Relaxed structures: In4PAs3

The amount of Sn in In4PAs3 was varied, by putting it in place of one As atom (site 2 of 2) in cells of 32 and 16 atoms. In each cell the atoms and the lattice relaxed.

Sn substituting for As (site 2 of 2) in In4PAs3 (Amm2), 8.33% Sn, spin-polarized, relaxed in PBEsol (VASP):
{"group": "Imm2", "cell": {"a": 8.527, "b": 17.162, "c": 12.207}, "sites": [["As", "2a", 0, 0, 0.4985], ["As", "4d", 0, 0.2522, 0.5008], ["As", "8e", 0.246, 0.1268, 0.2545], ["As", "8e", 0.2475, 0.1262, 0.7463], ["In", "4c", 0.2378, 0, 0.8681], ["In", "4c", 0.2447, 0.5, 0.8768], ["In", "4d", 0, 0.125, 0.121], ["In", "4d", 0, 0.1259, 0.6192], ["In", "4d", 0, 0.3719, 0.6342], ["In", "4d", 0, 0.3747, 0.1194], ["In", "8e", 0.2463, 0.2479, 0.8789], ["P", "2a", 0, 0, 0.0001], ["P", "2b", 0, 0.5, 0.0004], ["P", "4d", 0, 0.2492, 0.0006], ["Sn", "2b", 0, 0.5, 0.5017]]}

Sn substituting for As (site 2 of 2) in In4PAs3 (Amm2), 8.33% Sn, spin-polarized, relaxed in r2SCAN (VASP):
{"group": "Imm2", "cell": {"a": 8.551, "b": 17.225, "c": 12.248}, "sites": [["As", "2b", 0, 0.5, 0.5015], ["As", "4d", 0, 0.2483, 0.4991], ["As", "8e", 0.2463, 0.3731, 0.7454], ["As", "8e", 0.2475, 0.3739, 0.2537], ["In", "4c", 0.2386, 0.5, 0.1322], ["In", "4c", 0.245, 0, 0.1234], ["In", "4d", 0, 0.1254, 0.8806], ["In", "4d", 0, 0.1283, 0.3662], ["In", "4d", 0, 0.3743, 0.3807], ["In", "4d", 0, 0.375, 0.8784], ["In", "8e", 0.2467, 0.2521, 0.1213], ["P", "2a", 0, 0, 0.9997], ["P", "2b", 0, 0.5, 0.9998], ["P", "4d", 0, 0.251, 0.9994], ["Sn", "2a", 0, 0, 0.4974]]}

Sn substituting for As (site 2 of 2) in In4PAs3 (Amm2), 8.33% Sn, spin-polarized, relaxed in LDA (CP2K):
{"group": "Imm2", "cell": {"a": 8.462, "b": 17.041, "c": 12.109}, "sites": [["As", "2a", 0, 0, 0.4986], ["As", "4d", 0, 0.2521, 0.5009], ["As", "8e", 0.2464, 0.1268, 0.2542], ["As", "8e", 0.2476, 0.126, 0.7466], ["In", "4c", 0.2389, 0, 0.8688], ["In", "4c", 0.2449, 0.5, 0.8766], ["In", "4d", 0, 0.1249, 0.1212], ["In", "4d", 0, 0.1259, 0.6195], ["In", "4d", 0, 0.3725, 0.6332], ["In", "4d", 0, 0.3746, 0.1195], ["In", "8e", 0.2464, 0.248, 0.8787], ["P", "2a", 0, 0, 0.0001], ["P", "2b", 0, 0.5, 0.0005], ["P", "4d", 0, 0.2492, 0.0006], ["Sn", "2b", 0, 0.5, 0.5018]]}

Sn substituting for As (site 2 of 2) in In4PAs3 (Amm2), 16.7% Sn, relaxed in PBEsol (VASP):
16
Lattice="4.2999 -4.3366 6.0699 -4.2999 4.3366 6.0699 -4.2999 -4.3366 -6.0699" pbc="T T T"
Sn -2.15 -4.337 0.029
P -6.45 0 0.006
In -6.45 -2.119 1.495
In -2.15 -2.052 1.508
As -0.006 -6.499 3.038
As -4.294 -2.175 3.038
As -0.006 -2.174 3.038
In -4.236 0 4.501
In -0.064 0 4.501
In -4.292 -4.337 4.605
In -0.008 -4.337 4.605
P 2.15 -4.337 6.059
As -2.15 0 6.092
In 2.15 -2.285 7.578
In -2.15 -2.218 7.565
As 0.006 -2.162 9.108

Sn substituting for As (site 2 of 2) in In4PAs3 (Amm2), 16.7% Sn, relaxed in r2SCAN (VASP):
16
Lattice="4.319 -4.3544 6.093 -4.319 4.3544 6.093 -4.319 -4.3544 -6.093" pbc="T T T"
Sn -2.16 -4.354 0.026
P -6.479 0 0.006
In -6.479 -2.129 1.503
In -2.16 -2.063 1.514
As -0.006 -6.526 3.05
As -4.313 -2.182 3.05
As -0.006 -2.182 3.05
In -4.252 0 4.518
In -0.067 0 4.518
In -4.312 -4.354 4.621
In -0.007 -4.354 4.621
P 2.16 -4.354 6.086
As -2.16 0 6.115
In 2.16 -2.291 7.607
In -2.16 -2.225 7.596
As 0.006 -2.172 9.143

Sn substituting for As (site 2 of 2) in In4PAs3 (Amm2), 16.7% Sn, relaxed in LDA (CP2K):
16
Lattice="4.2657 -4.2953 6.0333 -4.2657 4.2953 6.0333 -4.2657 -4.2953 -6.0333" pbc="T T T"
Sn -2.133 -4.295 0.022
P -6.399 0 0.005
In -6.399 -2.102 1.487
In -2.133 -2.045 1.499
As -0.007 -6.437 3.019
As -4.259 -2.154 3.019
As -0.007 -2.154 3.019
In -4.212 0 4.479
In -0.054 0 4.479
In -4.261 -4.295 4.577
In -0.005 -4.295 4.577
P 2.133 -4.295 6.028
As -2.133 0 6.049
In 2.133 -2.25 7.532
In -2.133 -2.193 7.52
As 0.007 -2.142 9.052
